Relaxed structures: SrMgSi

A uniaxial stress strained SrMgSi along [100]. Positive strain is tensile. The atoms and the rest of the lattice relaxed, so that the only stress is the imposed one.

SrMgSi (Pnma), relaxed in HSE06 (VASP):
{"group": "Pnma", "cell": {"a": 7.803, "b": 4.587, "c": 8.466}, "sites": [["Mg", "4c", 0.1434, 0.25, 0.4353], ["Si", "4c", 0.2178, 0.75, 0.6087], ["Sr", "4c", 0.0143, 0.25, 0.8158]]}

SrMgSi (Pnma), relaxed in PBEsol (VASP):
{"group": "Pnma", "cell": {"a": 7.733, "b": 4.586, "c": 8.35}, "sites": [["Mg", "4c", 0.1462, 0.25, 0.4334], ["Si", "4c", 0.2178, 0.75, 0.609], ["Sr", "4c", 0.0141, 0.25, 0.8148]]}

SrMgSi (Pnma), -2% uniaxial strain along [100], relaxed in HSE06 (VASP):
{"group": "Pnma", "cell": {"a": 7.647, "b": 4.592, "c": 8.521}, "sites": [["Mg", "4c", 0.1425, 0.25, 0.4359], ["Si", "4c", 0.2196, 0.75, 0.6084], ["Sr", "4c", 0.0143, 0.25, 0.8153]]}

SrMgSi (Pnma), -2% uniaxial strain along [100], relaxed in PBEsol (VASP):
{"group": "Pnma", "cell": {"a": 7.578, "b": 4.595, "c": 8.4}, "sites": [["Mg", "4c", 0.1459, 0.25, 0.4339], ["Si", "4c", 0.2199, 0.75, 0.6086], ["Sr", "4c", 0.0139, 0.25, 0.8139]]}

SrMgSi (Pnma), -2% uniaxial strain along [100], relaxed in r2SCAN (VASP):
{"group": "Pnma", "cell": {"a": 7.658, "b": 4.613, "c": 8.496}, "sites": [["Mg", "4c", 0.1427, 0.25, 0.4352], ["Si", "4c", 0.2185, 0.75, 0.6072], ["Sr", "4c", 0.0138, 0.25, 0.8144]]}

SrMgSi (Pnma), -1% uniaxial strain along [100], relaxed in HSE06 (VASP):
{"group": "Pnma", "cell": {"a": 7.725, "b": 4.589, "c": 8.493}, "sites": [["Mg", "4c", 0.1428, 0.25, 0.4356], ["Si", "4c", 0.2187, 0.75, 0.6086], ["Sr", "4c", 0.0143, 0.25, 0.8156]]}

SrMgSi (Pnma), -1% uniaxial strain along [100], relaxed in PBEsol (VASP):
{"group": "Pnma", "cell": {"a": 7.656, "b": 4.59, "c": 8.375}, "sites": [["Mg", "4c", 0.1459, 0.25, 0.4337], ["Si", "4c", 0.2188, 0.75, 0.6088], ["Sr", "4c", 0.0139, 0.25, 0.8144]]}

SrMgSi (Pnma), -1% uniaxial strain along [100], relaxed in r2SCAN (VASP):
{"group": "Pnma", "cell": {"a": 7.736, "b": 4.608, "c": 8.47}, "sites": [["Mg", "4c", 0.1429, 0.25, 0.435], ["Si", "4c", 0.2176, 0.75, 0.6074], ["Sr", "4c", 0.0139, 0.25, 0.8148]]}

SrMgSi (Pnma), +1% uniaxial strain along [100], relaxed in HSE06 (VASP):
{"group": "Pnma", "cell": {"a": 7.881, "b": 4.585, "c": 8.439}, "sites": [["Mg", "4c", 0.1441, 0.25, 0.4349], ["Si", "4c", 0.217, 0.75, 0.6087], ["Sr", "4c", 0.0145, 0.25, 0.8158]]}

SrMgSi (Pnma), +1% uniaxial strain along [100], relaxed in PBEsol (VASP):
{"group": "Pnma", "cell": {"a": 7.81, "b": 4.582, "c": 8.325}, "sites": [["Mg", "4c", 0.1465, 0.25, 0.4332], ["Si", "4c", 0.2168, 0.75, 0.6091], ["Sr", "4c", 0.0143, 0.25, 0.8151]]}

SrMgSi (Pnma), +1% uniaxial strain along [100], relaxed in r2SCAN (VASP):
{"group": "Pnma", "cell": {"a": 7.893, "b": 4.602, "c": 8.416}, "sites": [["Mg", "4c", 0.144, 0.25, 0.4343], ["Si", "4c", 0.216, 0.75, 0.6077], ["Sr", "4c", 0.0143, 0.25, 0.8153]]}

SrMgSi (Pnma), +2% uniaxial strain along [100], relaxed in HSE06 (VASP):
{"group": "Pnma", "cell": {"a": 7.96, "b": 4.583, "c": 8.411}, "sites": [["Mg", "4c", 0.145, 0.25, 0.4346], ["Si", "4c", 0.2163, 0.75, 0.6087], ["Sr", "4c", 0.0147, 0.25, 0.8158]]}

SrMgSi (Pnma), +2% uniaxial strain along [100], relaxed in PBEsol (VASP):
{"group": "Pnma", "cell": {"a": 7.888, "b": 4.579, "c": 8.3}, "sites": [["Mg", "4c", 0.1471, 0.25, 0.4329], ["Si", "4c", 0.216, 0.75, 0.6092], ["Sr", "4c", 0.0146, 0.25, 0.8153]]}

SrMgSi (Pnma), +2% uniaxial strain along [100], relaxed in r2SCAN (VASP):
{"group": "Pnma", "cell": {"a": 7.971, "b": 4.6, "c": 8.389}, "sites": [["Mg", "4c", 0.1448, 0.25, 0.434], ["Si", "4c", 0.2153, 0.75, 0.6077], ["Sr", "4c", 0.0145, 0.25, 0.8153]]}

SrMgSi (Pnma), +2% uniaxial strain along [100], other dimensions held, relaxed in HSE06 (VASP):
{"group": "Pnma", "cell": {"a": 7.96, "b": 4.587, "c": 8.466}, "sites": [["Mg", "4c", 0.1442, 0.25, 0.4355], ["Si", "4c", 0.2167, 0.75, 0.6089], ["Sr", "4c", 0.015, 0.25, 0.816]]}

SrMgSi (Pnma), +2% uniaxial strain along [100], other dimensions held, relaxed in PBEsol (VASP):
{"group": "Pnma", "cell": {"a": 7.888, "b": 4.586, "c": 8.35}, "sites": [["Mg", "4c", 0.1465, 0.25, 0.4335], ["Si", "4c", 0.2164, 0.75, 0.6094], ["Sr", "4c", 0.0149, 0.25, 0.8154]]}

SrMgSi (Pnma), +2% uniaxial strain along [100], other dimensions held, relaxed in r2SCAN (VASP):
{"group": "Pnma", "cell": {"a": 7.971, "b": 4.605, "c": 8.444}, "sites": [["Mg", "4c", 0.144, 0.25, 0.4349], ["Si", "4c", 0.2157, 0.75, 0.6079], ["Sr", "4c", 0.0148, 0.25, 0.8155]]}
